Hf2Nb2CN3 (Pmm2)

This crystal was derived from Hf2Ti2CN3 (Pmm2; itself made from HfN by substitution) by replacing Ti by Nb.

The geometry is from r2SCAN (our DFT code, 500 eV cutoff) under symmetry constraints. Values from PBEsol (our DFT code) and the machine-learned potential PET-OMat-S follow a separate relaxation.

Computing times, on virtual CPUs of a shared Intel Xeon server
Method | k-points | One run
r2SCAN (our DFT code) | 12×9×6 | 3.5 min on 1 CPU
PBEsol (our DFT code) | 12×9×6 | 2.7 min on 1 CPU
OFR2 (VASP) | 12×9×6 | not given
LAK (VASP) | 12×9×6 | not given
HSE06 (our DFT code) | 10×7×5 | 2.8 min on 4 CPUs
PET-OMat-S | n/a | under 1 s on 1 CPU
One run is the wall time to compute the 8-atom cell from scratch, at fixed geometry with those k-points, plus any analysis of its bands, orbitals and charges, which differs between methods.

A machine-learned potential finds that this structure, once disturbed, distorts and gains at least 12 meV per atom. The formation energy's elemental references include diamond-cubic C. The density of states is a broadened average over interpolated bands, and can be 20% or more from the value at the Fermi level itself.

The crystal is orthorhombic (Pmm2). Its primitive cell in extended XYZ format, in Å:
8
Lattice="3.1663 0 0 0 4.4898 0 0 0 6.3915" pbc="T T T"
C 0 2.245 3.19
N 0 2.245 6.359
N 1.583 0 4.789
N 1.583 0 1.629
Nb 0 0 0.054
Nb 1.583 2.245 1.611
Hf 1.583 2.245 4.779
Hf 0 0 3.155

Property | Method and value
Formation energy (eV/atom) | r2SCAN gives −1.380, PBEsol gives −1.362, PET-OMat-S gives −1.247
Volume per atom (Å³) | r2SCAN gives 11.36, PBEsol gives 11.13, PET-OMat-S gives 11.54
Bulk modulus (GPa) | PBEsol gives 297
Density of states at E_F (states/eV per atom) | r2SCAN gives 0.32, PBEsol gives 0.33
Shear modulus (GPa) | PBEsol gives 155
Debye temperature from elasticity (K) | PBEsol gives 554
Highest phonon at Γ (cm⁻¹) | PBEsol gives 637, PET-OMat-S gives 595

It has no band gap in r2SCAN. It has none in HSE06 either.

At 0 K, PBEsol finds no imaginary vibration at the zone centre, though PET-OMat-S finds it unstable, with imaginary vibration at the zone centre (down to 97i cm⁻¹).